Relaxed structures: LiCoO2

In LiCoO2, a fraction x of the Co atoms was replaced by In. Every composition used one cell of 12 atoms with 3 of these sites, and the atoms and the lattice relaxed.

LiCoO2 (R-3m), relaxed in PBE+U (our DFT code):
{"group": "R-3m", "cell": {"a": 2.841, "c": 14.173}, "sites": [["Co", "3b", 0, 0, 0.5], ["Li", "3a", 0, 0, 0], ["O", "6c", 0, 0, 0.2397]]}

Li3InCo2O6 (C2/m), relaxed in PBE+U (our DFT code):
{"group": "C2/m", "cell": {"a": 5.133, "b": 8.953, "c": 5.115, "beta": 108.2}, "sites": [["Co", "4h", 0, 0.3337, 0.5], ["In", "2c", 0, 0, 0.5], ["Li", "2b", 0, 0.5, 0], ["Li", "4g", 0, 0.1846, 0], ["O", "4i", 0.2071, 0.5, 0.7252], ["O", "8j", 0.2498, 0.3191, 0.2761]]}

Li3InCo2O6 (C2/m), relaxed in r2SCAN (our DFT code):
{"group": "C2/m", "cell": {"a": 5.072, "b": 8.834, "c": 5.054, "beta": 108.54}, "sites": [["Co", "4h", 0, 0.3336, 0.5], ["In", "2c", 0, 0, 0.5], ["Li", "2b", 0, 0.5, 0], ["Li", "4g", 0, 0.1824, 0], ["O", "4i", 0.2086, 0.5, 0.7262], ["O", "8j", 0.2484, 0.3189, 0.2759]]}

Li3InCo2O6 (C2/m), relaxed in revPBE (SIESTA):
{"group": "C2/m", "cell": {"a": 5.193, "b": 9.043, "c": 5.183, "beta": 108.42}, "sites": [["Co", "4h", 0, 0.3336, 0.5], ["In", "2c", 0, 0, 0.5], ["Li", "2b", 0, 0.5, 0], ["Li", "4g", 0, 0.1816, 0], ["O", "4i", 0.2065, 0.5, 0.7244], ["O", "8j", 0.2488, 0.3183, 0.2783]]}

Li3In2CoO6 (C2/m), relaxed in PBE+U (our DFT code):
{"group": "C2/m", "cell": {"a": 5.329, "b": 9.457, "c": 5.173, "beta": 107.47}, "sites": [["Co", "2d", 0, 0.5, 0.5], ["In", "4h", 0, 0.1685, 0.5], ["Li", "2a", 0, 0, 0], ["Li", "4g", 0, 0.3669, 0], ["O", "4i", 0.2381, 0.5, 0.2709], ["O", "8j", 0.2174, 0.3509, 0.7298]]}

LiInO2 (R-3m), relaxed in PBE+U (our DFT code):
{"group": "R-3m", "cell": {"a": 3.211, "c": 15.188}, "sites": [["In", "3b", 0, 0, 0.5], ["Li", "3a", 0, 0, 0], ["O", "6c", 0, 0, 0.2467]]}
